Cubic CsRbMg2Cl6 from first principles

This crystal was built from RbMgCl3 (Pm-3m) by replacing 50% of the Rb by Cs in an ordered pattern.

r2SCAN: meta-GGA DFT (our DFT code), gave the structure
HSE06: hybrid DFT (VASP), at the r2SCAN geometry
PBEsol: plane-wave DFT (Quantum ESPRESSO), relaxed for itself
HSEsol+SOC: hybrid DFT (our DFT code), at the r2SCAN geometry

Computing times, on virtual CPUs of a shared AMD EPYC server
Method | k-points | One run
r2SCAN (our DFT code) | 5×5×5 | 26 s on 1 CPU
PBEsol (Quantum ESPRESSO) | 5×5×5 | not given
r2SCAN+D3(BJ)-ATM (our DFT code) | 5×5×5 | 23 s on 1 CPU
HSEsol+SOC (our DFT code) | 3×3×3 | 83 s on 4 CPUs
HSE06 (VASP) | 3×3×3 | not given
HSE06+BSE (VASP) | 4×4×4 | not given
One run is the wall time to compute the 10-atom cell from scratch, at fixed geometry with those k-points, plus any analysis of its bands, orbitals and charges, which differs between methods. The time of a method with +BSE in its name includes its semilocal bands and screening, but not the run whose gap it borrows.

HSEsol is HSE06's screened hybrid on PBEsol in place of PBE.

The crystal is cubic (Fm-3m). Its primitive cell in POSCAR format:
CsRbMg2Cl6
1.0
-5.0435 -3.5663 3.5663
-5.0435 3.5663 3.5663
-5.0435 -3.5663 -3.5663
Mg Cl Cs Rb
2 6 1 1
Direct
0.5 0.25 0.75
0.5 0.75 0.25
0 0.5 0
0 0 0.5
0.5 0 0
0.5 0.5 0.5
0.5 0 0.5
0.5 0.5 0
0 0 0
0 0.5 0.5

Mg has 6 Cl at 2.52 Å.

At 0 K, r2SCAN finds no imaginary vibration at the zone centre.

Band gap (eV): r2SCAN gives 5.05, HSE06 gives 5.57, PBEsol gives 4.19, HSEsol+SOC gives 5.47
Formation energy (eV/atom): r2SCAN gives −2.244, PBEsol gives −2.005
Volume per atom (Å³): r2SCAN gives 25.66, PBEsol gives 25.05
Mean static permittivity: r2SCAN gives 8.4, PBEsol gives 9.3
Bulk modulus (GPa): PBEsol gives 35
Harmonic-mean electron mass (m_e): r2SCAN gives 0.377, PBEsol gives 0.356
Mean electronic permittivity: r2SCAN gives 2.78, PBEsol gives 3.02
Shear modulus (GPa): PBEsol gives 21
Debye temperature from elasticity (K): PBEsol gives 292

In r2SCAN the gap is direct in this ordered cell; the valence edge is mainly Cl p; the conduction edge is mainly Mg s. AK13 in the program VASP disagrees on the harmonic-mean electron mass, giving 0.479 m_e. Excitons were added by the Bethe-Salpeter equation (HSE06+BSE, in VASP), on PBEsol bands moved rigidly to the gap of HSE06. The equation's k-mesh and limited bands can put its refractive index 5% off, or 10% near the absorption edge. HSE06's gap is often 1 to 3 eV too narrow in a wide-gap crystal, and about 1 eV in a thin film, which puts the excitons too low by as much, and an index up to 15% too high. In HSE06+BSE, the mean refractive index at 589 nm is 1.85.